Relaxed structures: MoN

One point defect at a time was put into MoN: Mo vacancy (site 1 of 2); O interstitial. The perfect cell has 32 atoms. Its lattice was held, and the atoms relaxed.

A neutral Mo vacancy (site 1 of 2) in MoN (P63mc), 32-atom cell, relaxed in PBEsol (GPAW):
31
Lattice="5.6805 0 0 -2.8402 4.9194 0 0 0 11.2281" pbc="T T T"
Mo 1.354 2.498 0.084
N 2.843 1.638 1.319
N -0.002 1.632 1.373
N -1.425 4.102 1.437
N 1.426 4.105 1.373
Mo 5.591 0.052 2.744
Mo 2.9 0.08 2.751
Mo 4.22 2.368 2.751
N 1.425 0.79 4.142
N -0.026 3.295 4.079
N 2.868 3.29 4.142
N 4.258 0.821 4.232
Mo -1.381 2.549 5.537
Mo 1.352 2.499 5.461
Mo -0.058 4.841 5.537
Mo -2.769 4.878 5.531
N 2.837 1.642 6.89
N 0.006 1.643 6.954
N -1.422 4.1 7.05
N 1.421 4.093 6.954
Mo 5.6 0.046 8.348
Mo 2.9 0.078 8.359
Mo 1.484 2.423 8.39
Mo 4.223 2.369 8.359
N 0.006 3.276 9.721
N 1.423 0.825 9.777
N 2.837 3.275 9.777
N 4.259 0.82 9.855
Mo -1.392 2.529 11.184
Mo -2.78 4.885 11.179
Mo -0.046 4.86 11.184

A neutral O interstitial in MoN (P63mc), 32-atom cell, relaxed in PBEsol (GPAW):
{"group": "P3m1", "cell": {"a": 5.68, "c": 11.228}, "sites": [["Mo", "1a", 0, 0, 0.2431], ["Mo", "1a", 0, 0, 0.4798], ["Mo", "1a", 0, 0, 0.7393], ["Mo", "1a", 0, 0, 0.9954], ["Mo", "3d", 0.0164, 0.5082, 0.004], ["Mo", "3d", 0.0188, 0.5094, 0.4981], ["Mo", "3d", 0.5092, 0.0183, 0.2483], ["Mo", "3d", 0.5114, 0.0228, 0.7569], ["N", "1b", "1/3", "2/3", 0.3629], ["N", "1b", "1/3", "2/3", 0.8821], ["N", "1c", "2/3", "1/3", 0.1184], ["N", "1c", "2/3", "1/3", 0.6145], ["N", "3d", 0.1443, 0.2886, 0.6022], ["N", "3d", 0.1654, 0.3308, 0.1239], ["N", "3d", 0.3374, 0.1687, 0.8742], ["N", "3d", 0.342, 0.171, 0.3688], ["O", "1b", "1/3", "2/3", 0.6866]]}
